Relaxed structures: ZrTiVN3

The amount of Cl in ZrTiVN3 was varied, by putting it in place of one N atom (next to 3 Ti and 3 V) in cells of 24 and 12 atoms. In each cell the atoms and the lattice relaxed.

ZrTiVN3 (P3m1), relaxed in rSCAN (VASP):
{"group": "P3m1", "cell": {"a": 3.061, "c": 7.41}, "sites": [["N", "1a", 0, 0, 0.4972], ["N", "1b", "1/3", "2/3", 0.1882], ["N", "1c", "2/3", "1/3", 0.8173], ["Ti", "1b", "1/3", "2/3", 0.6518], ["V", "1c", "2/3", "1/3", 0.3403], ["Zr", "1a", 0, 0, 0.0052]]}

Cl substituting for N (next to 3 Ti and 3 V) in ZrTiVN3 (P3m1), 8.33% Cl, spin-polarized, relaxed in PBEsol (VASP):
{"group": "P3m1", "cell": {"a": 6.172, "c": 7.535}, "sites": [["Cl", "1a", 0, 0, 0.4796], ["N", "1b", "1/3", "2/3", 0.8323], ["N", "1c", "2/3", "1/3", 0.1606], ["N", "3d", 0.1664, 0.3329, 0.1905], ["N", "3d", 0.3297, 0.1648, 0.8171], ["N", "3d", 0.5013, 0.0026, 0.4973], ["Ti", "1c", "2/3", "1/3", 0.6565], ["Ti", "3d", 0.1844, 0.3688, 0.674], ["V", "1b", "1/3", "2/3", 0.3254], ["V", "3d", 0.3946, 0.1973, 0.3337], ["Zr", "1a", 0, 0, 0.0119], ["Zr", "3d", 0.0061, 0.5031, 0.9986]]}

Cl substituting for N (next to 3 Ti and 3 V) in ZrTiVN3 (P3m1), 16.7% Cl, relaxed in PBEsol (VASP):
12
Lattice="3.0624 0 0 -1.5312 2.6521 0 0 0 16.1372" pbc="T T T"
N 0 1.768 1.082
V 1.531 0.884 1.979
Cl 0 0 4.079
Ti 0 1.768 5.997
N 1.531 0.884 7.044
Zr 0 0 8.427
N 0 1.768 9.802
V 1.531 0.884 10.988
N 0 0 12.069
Ti 0 1.768 13.181
N 1.531 0.884 14.423
Zr 0 0 15.822

Cl substituting for N (next to 3 Ti and 3 V) in ZrTiVN3 (P3m1), 16.7% Cl, relaxed in rSCAN (VASP):
12
Lattice="3.0879 0 0 -1.5439 2.6742 0 0 0 16.2034" pbc="T T T"
N 0 1.783 1.082
V 1.544 0.891 1.971
Cl 0 0 4.102
Ti 0 1.783 6.026
N 1.544 0.891 7.08
Zr 0 0 8.464
N 0 1.783 9.831
V 1.544 0.891 11.033
N 0 0 12.129
Ti 0 1.783 13.23
N 1.544 0.891 14.485
Zr 0 0 15.89
